Relaxed structures: KCuF3

One point defect at a time was put into KCuF3: F vacancy; Cu vacancy; H interstitial. The perfect cell has 40 atoms. Its lattice was held, and the atoms relaxed.

KCuF3 (Pm-3m), relaxed in r2SCAN+D4:
{"group": "Pm-3m", "cell": {"a": 3.99}, "sites": [["Cu", "1b", 0.5, 0.5, 0.5], ["F", "3c", 0, 0.5, 0.5], ["K", "1a", 0, 0, 0]]}

A neutral F vacancy in KCuF3 (Pm-3m), 40-atom cell, relaxed in r2SCAN+D4:
{"group": "P4/mmm", "cell": {"a": 7.981, "c": 7.981}, "sites": [["Cu", "2g", 0, 0, 0.2395], ["Cu", "2h", 0.5, 0.5, 0.2526], ["Cu", "4i", 0, 0.5, 0.2481], ["F", "1b", 0, 0, 0.5], ["F", "1c", 0.5, 0.5, 0], ["F", "1d", 0.5, 0.5, 0.5], ["F", "2e", 0, 0.5, 0.5], ["F", "2f", 0, 0.5, 0], ["F", "8s", 0, 0.2397, 0.2314], ["F", "8t", 0.2468, 0.5, 0.2514], ["K", "4j", 0.2582, 0.2582, 0], ["K", "4k", 0.2459, 0.2459, 0.5]]}

A neutral Cu vacancy in KCuF3 (Pm-3m), 40-atom cell, relaxed in r2SCAN+D4:
{"group": "Pm-3m", "cell": {"a": 7.981}, "sites": [["Cu", "1b", 0.5, 0.5, 0.5], ["Cu", "3c", 0, 0.5, 0.5], ["Cu", "3d", 0, 0, 0.5], ["F", "6e", 0, 0, 0.274], ["F", "6f", 0.2519, 0.5, 0.5], ["F", "12h", 0, 0.2562, 0.5], ["K", "8g", 0.2405, 0.2405, 0.2405]]}

A neutral H interstitial in KCuF3 (Pm-3m), 40-atom cell, relaxed in r2SCAN:
{"group": "P4/mmm", "cell": {"a": 7.998, "c": 7.998}, "sites": [["Cu", "4j", 0.2504, 0.2504, 0], ["Cu", "4k", 0.2479, 0.2479, 0.5], ["F", "4l", 0, 0.2584, 0], ["F", "4m", 0, 0.2488, 0.5], ["F", "4n", 0.2921, 0.5, 0], ["F", "4o", 0.2457, 0.5, 0.5], ["F", "8r", 0.2508, 0.2508, 0.2489], ["H", "1c", 0.5, 0.5, 0], ["K", "2g", 0, 0, 0.2487], ["K", "2h", 0.5, 0.5, 0.2881], ["K", "4i", 0, 0.5, 0.2545]]}

A neutral H interstitial in KCuF3 (Pm-3m), 40-atom cell, relaxed in PBEsol:
{"group": "P4/mmm", "cell": {"a": 7.997, "c": 7.997}, "sites": [["Cu", "4j", 0.2506, 0.2506, 0], ["Cu", "4k", 0.2479, 0.2479, 0.5], ["F", "4l", 0, 0.2584, 0], ["F", "4m", 0, 0.249, 0.5], ["F", "4n", 0.2928, 0.5, 0], ["F", "4o", 0.2461, 0.5, 0.5], ["F", "8r", 0.2507, 0.2507, 0.249], ["H", "1c", 0.5, 0.5, 0], ["K", "2g", 0, 0, 0.2488], ["K", "2h", 0.5, 0.5, 0.2884], ["K", "4i", 0, 0.5, 0.2553]]}

A neutral H interstitial in KCuF3 (Pm-3m), 40-atom cell, relaxed in r2SCAN+D4:
{"group": "P4/mmm", "cell": {"a": 7.981, "c": 7.981}, "sites": [["Cu", "4j", 0.2504, 0.2504, 0], ["Cu", "4k", 0.2479, 0.2479, 0.5], ["F", "4l", 0, 0.2584, 0], ["F", "4m", 0, 0.2488, 0.5], ["F", "4n", 0.2918, 0.5, 0], ["F", "4o", 0.2456, 0.5, 0.5], ["F", "8r", 0.2508, 0.2508, 0.2486], ["H", "1c", 0.5, 0.5, 0], ["K", "2g", 0, 0, 0.2485], ["K", "2h", 0.5, 0.5, 0.2878], ["K", "4i", 0, 0.5, 0.2542]]}
